Computed properties of Mg2HgAs2 (P3m1)

Mg2HgAs2 was built from Mg2ZnAs2 (P3m1) by replacing Zn by Hg.

Method
We optimised the atoms and lattice with plane-wave HSE06 in VASP, keeping the symmetry. For comparison we relaxed it with r2SCAN (VASP), the machine-learned potential PET-OMat-S and PBEsol (VASP).

Computing times, on virtual CPUs of a shared Intel Xeon server
Method | k-points | One run
HSE06 (VASP) | 3×3×2 | 1.8 min on 1 CPU
PBEsol (VASP) | 7×7×4 | 18 s on 1 CPU
r2SCAN (VASP) | 7×7×4 | 84 s on 1 CPU
HSEsol (VASP) | 4×4×2 | 89 s on 1 CPU
PET-OMat-S | n/a | under 1 s on 1 CPU
One run is the wall time to compute the 5-atom cell from scratch, at fixed geometry with those k-points, plus any analysis of its bands, orbitals and charges, which differs between methods. Semilocal runs correct the energies, forces and stresses of HSE06 (VASP) for a coarse k-mesh, and a single run's time leaves them out.

Spin-orbit coupling is left out of the properties listed below, though the crystal holds Hg. Optical values are for the mean permittivity over polarisations, from direct transitions, broadened by 0.1 eV or more, and lack excitons, local fields and phonons. They have a k-mesh of their own (12×12×8), which can leave them a few per cent off. For HSE06 they come from its own bands, often on a coarser mesh. The onset of absorption is not the band gap. In tests on known crystals, it was typically 23% too low in PBEsol and 8% too low in r2SCAN, but 9% too high with the hybrid HSE06. In tests on known crystals, the index and extinction at 193 nm were typically 0.1 off, and at times 0.6. A method whose gap is too narrow can find absorption in a crystal that is really transparent at that wavelength. The HSE06 k-mesh is coarse, which can put its gap about 0.1 eV off.

Structure
The crystal is trigonal (P3m1). Its primitive cell in extended XYZ format, in Å:
5
Lattice="4.2704 0 0 -2.1352 3.6983 0 0 0 6.8652" pbc="T T T"
Mg 0 0 0.022
Mg 0 2.466 2.494
Hg 2.135 1.233 5.116
As 0 0 4.023
As 2.135 1.233 1.031

Stability
At 0 K, PBEsol finds no imaginary vibration at the zone centre.

Properties
Band gap (eV): HSE06 gives 0.45, r2SCAN gives 0.22, PBEsol gives 0.00
Formation energy (eV/atom): HSE06 gives −0.422, r2SCAN gives −0.427, PET-OMat-S gives −0.305, PBEsol gives −0.351
Volume per atom (Å³): HSE06 gives 21.68, r2SCAN gives 21.73, PET-OMat-S gives 22.36, PBEsol gives 21.47
Onset of strong absorption (10 per μm), in eV: HSE06 gives 1.72, r2SCAN gives 1.46
Reflectance at 589 nm (%): HSE06 gives 41.6, r2SCAN gives 43.8, PBEsol gives 49.4
Refractive index at 589 nm: HSE06 gives 4.32, r2SCAN gives 4.26, PBEsol gives 4.64
Extinction coefficient at 193 nm: HSE06 gives 2.50, r2SCAN gives 2.43, PBEsol gives 2.22
Bulk modulus (GPa): PET-OMat-S gives 53, PBEsol gives 59
Shear modulus (GPa): PET-OMat-S gives 14, PBEsol gives 20
Debye temperature from elasticity (K): PET-OMat-S gives 184, PBEsol gives 215

In HSE06 the valence edge is mainly As p.